Relaxed structures: Ge2AsP

Sheets with different numbers of layers were taken from layered Ge2AsP, stacked as in the bulk. Each sheet stands free in vacuum, and its atoms and in-plane lattice relaxed.

A sheet of Ge2AsP (Cm), 1 layer, relaxed in PBE+D3(BJ) (GPAW):
12
Lattice="10.9283 -0.0038 0 -0.6258 3.6487 0 0 0 18.0068" pbc="T T F"
P 8.211 1.408 6.491
As 4.552 2.659 7.016
P 0.847 0.145 7.216
Ge 6.909 3.063 7.591
Ge 10.117 1.735 7.823
Ge 4.455 0.764 8.584
Ge 2.118 0.363 9.218
Ge 6.817 3.047 10.069
Ge 10.1 1.732 10.294
As 5.678 0.974 10.737
P 1.454 2.127 10.676
As 8.776 3.383 11.531

A sheet of Ge2AsP (Cm), 2 layers, relaxed in PBE+D3(BJ) (GPAW):
24
Lattice="11.0129 -0.0017 0 -0.6299 3.673 0 0 0 24.2168" pbc="T T F"
P 8.28 1.42 6.449
As 4.59 2.678 6.953
P 0.845 0.145 7.165
Ge 6.958 3.084 7.527
Ge 10.2 1.749 7.768
Ge 4.481 0.769 8.515
Ge 2.136 0.366 9.159
Ge 6.883 3.071 9.996
Ge 10.178 1.745 10.233
As 5.753 0.987 10.65
P 1.453 2.14 10.608
As 8.847 3.408 11.455
P 3.922 2.563 12.761
As 0.922 0.158 13.325
P 7.481 1.283 13.498
Ge 3.281 0.563 13.873
Ge 5.827 2.89 14.096
Ge 0.156 1.917 14.87
Ge 8.811 1.511 15.471
Ge 3.164 0.543 16.347
Ge 5.845 2.893 16.562
P 8.134 3.286 16.923
As 1.398 2.13 17.02
As 5.144 0.882 17.788
